Crystal record: Mn3GeSn2 (P6/mmm)

The starting structure is a calculated one from the Open Quantum Materials Database.

How was it computed?
The geometry is from r2SCAN (VASP, 500 eV cutoff) under symmetry constraints. Single-point runs followed with PBEsol+SOC (VASP) and MGGAC (VASP). Values from PBEsol (GPAW) follow a separate relaxation.

Computing times, on virtual CPUs of a shared Intel Xeon server
Method | k-points | One run
r2SCAN (VASP) | 8×8×8 | not given
r2SCAN (GPAW) | 8×8×8 | 2.8 min on 8 CPUs
PBEsol (GPAW) | 8×8×8 | 2.6 min on 4 CPUs
PBEsol+SOC (VASP) | 8×8×8 | not given
MGGAC (VASP) | 8×8×8 | not given
TPSS (VASP) | 8×8×8 | not given
RPA@PBEsol (VASP) | n/a | not given
One run is the wall time to compute the 6-atom cell from scratch, at fixed geometry with those k-points, plus any analysis of its bands, orbitals and charges, which differs between methods. The RPA's time for a cell covers about twenty starts of its program, on the primitive cell and several k-meshes, which count as one run.

r2SCAN tends to overstate a metal's moments. The formation energy's elemental references include antiferromagnetic fcc Mn. MGGAC is a meta-GGA whose exchange comes from a model hole and depends on the kinetic energy density alone. The density of states is a broadened average over interpolated bands, and can be 20% or more from the value at the Fermi level itself. The spins were started parallel.

What does the calculation predict?
Method | Formation energy (eV/atom) | Spin moment per atom (μB) | Volume per atom (Å³) | Density of states within 0.4 eV of E_F (states/eV per atom)
r2SCAN | −0.027 | 1.28 | 18.09 | 0.47
PBEsol | −0.030 | 1.06 | 17.03 | 0.74
PBEsol+SOC | n/a | 1.14 | n/a | 0.67
MGGAC | n/a | 1.54 | n/a | 0.64

It has no band gap in r2SCAN, and the states at the Fermi level are mainly Mn d.

What is known of its stability?
The RPA's numerical error is about 5 meV per atom in a crystal with a clear gap and 15 in one without (40 in a magnetic metal), or at times three times that, so it doesn't resolve smaller differences. Its formation energies count from magnetic elements whose own energies can be 0.1 to 0.2 eV per atom off. Per Mn atom, the RPA's numerical error is 2 times as large. In RPA@PBEsol (VASP), at the r2SCAN geometry and so with some strain energy, this crystal's formation energy from the elements is −0.083 eV/atom, and a state without spin lies 282 meV per Mn atom higher.

Where are the atoms?
data_Mn3GeSn2
_symmetry_space_group_name_H-M 'P6/mmm'
_symmetry_Int_Tables_number 191
_cell_length_a 5.201
_cell_length_b 5.201
_cell_length_c 4.632
_cell_angle_alpha 90
_cell_angle_beta 90
_cell_angle_gamma 120
loop_
_atom_site_label
_atom_site_fract_x
_atom_site_fract_y
_atom_site_fract_z
Mn1 0 0.5 0
Ge1 0 0 0
Sn1 0.3333 0.6667 0.5